Cubic Hg4P6N12S from first principles

Hg4P6N12S was built from Zn4P6N12S (I-43m) by replacing Zn by Hg.

How was it computed?
The geometry is from HSE06 (VASP, 520 eV cutoff) under symmetry constraints. Values from r2SCAN (VASP) and the machine-learned potential PET-OMat-S follow a separate relaxation.

Computing times, on virtual CPUs of a shared AMD EPYC server
Method | k-points | One run
HSE06 (VASP) | 2×2×2 | not given
r2SCAN (VASP) | 4×4×4 | not given
LAK (VASP) | 4×4×4 | not given
B3LYP (Quantum ESPRESSO) | 2×2×2 | 6.6 min on 16 CPUs
G0W0@r2SCAN (VASP) | 2×2×2 | not given
evGW0@r2SCAN (VASP) | 2×2×2 | not given
PET-OMat-S | n/a | under 1 s on 1 CPU
One run is the wall time to compute the 23-atom cell from scratch, at fixed geometry with those k-points, plus any analysis of its bands, orbitals and charges, which differs between methods. Semilocal runs correct the energies, forces and stresses of HSE06 (VASP) for a coarse k-mesh, and a single run's time leaves them out.

Spin-orbit coupling is left out of the properties listed below, though the crystal holds Hg. The formation energy's elemental references include orthorhombic P and the S8 molecule. The HSE06 k-mesh is coarse, which can put its gap about 0.05 eV off.

Where are the atoms?
data_Hg4P6N12S
_symmetry_space_group_name_H-M 'I-43m'
_symmetry_Int_Tables_number 217
_cell_length_a 8.513
_cell_length_b 8.513
_cell_length_c 8.513
_cell_angle_alpha 90
_cell_angle_beta 90
_cell_angle_gamma 90
loop_
_atom_site_label
_atom_site_fract_x
_atom_site_fract_y
_atom_site_fract_z
N1 0.068 0.3556 0.3556
P1 0 0.25 0.5
S1 0 0 0
Hg1 0.3353 0.3353 0.3353

What does the calculation predict?
Property | HSE06 | r2SCAN | PET-OMat-S
Band gap (eV) | 3.42 | 2.38 | n/a
Formation energy (eV/atom) | −0.278 | −0.316 | −0.193
Volume per atom (Å³) | 13.41 | 13.47 | 13.80
Bulk modulus (GPa) | n/a | n/a | 149
Harmonic-mean electron mass (m_e) | n/a | 0.669 | n/a
Harmonic-mean hole mass (m_e) | n/a | 2.44 | n/a

In HSE06 the gap is indirect; the valence edge is mainly N p; the conduction edge is mainly Hg s and N s. The self-consistent evGW0@r2SCAN in the program VASP gives a band gap of 3.47 eV. TASK in the program GPAW has no result, as it didn't converge within the allowed steps.

What is known of its stability?
At 0 K, PET-OMat-S finds no imaginary vibration at the zone centre.